Relaxed structures: WMo3SSe7

In WMo3SSe7, every Mo atom was replaced by Ti, Ta or Re. Each began in the structure of WMo3SSe7, and the atoms and the lattice relaxed within its symmetry.

WTi3SSe7 (P3m1), held on the lattice of WMo3SSe7, relaxed in rev-vdW-DF2 (VASP):
{"group": "P3m1", "cell": {"a": 3.286, "c": 25.901}, "sites": [["S", "1b", "1/3", "2/3", 0.4374], ["Se", "1b", "1/3", "2/3", 0.3146], ["Se", "1b", "1/3", "2/3", 0.8096], ["Se", "1b", "1/3", "2/3", 0.9388], ["Se", "1c", "2/3", "1/3", 0.061], ["Se", "1c", "2/3", "1/3", 0.1918], ["Se", "1c", "2/3", "1/3", 0.5571], ["Se", "1c", "2/3", "1/3", 0.6864], ["Ti", "1b", "1/3", "2/3", 0.6217], ["Ti", "1c", "2/3", "1/3", 0.3812], ["Ti", "1c", "2/3", "1/3", 0.8741], ["W", "1b", "1/3", "2/3", 0.1264]]}
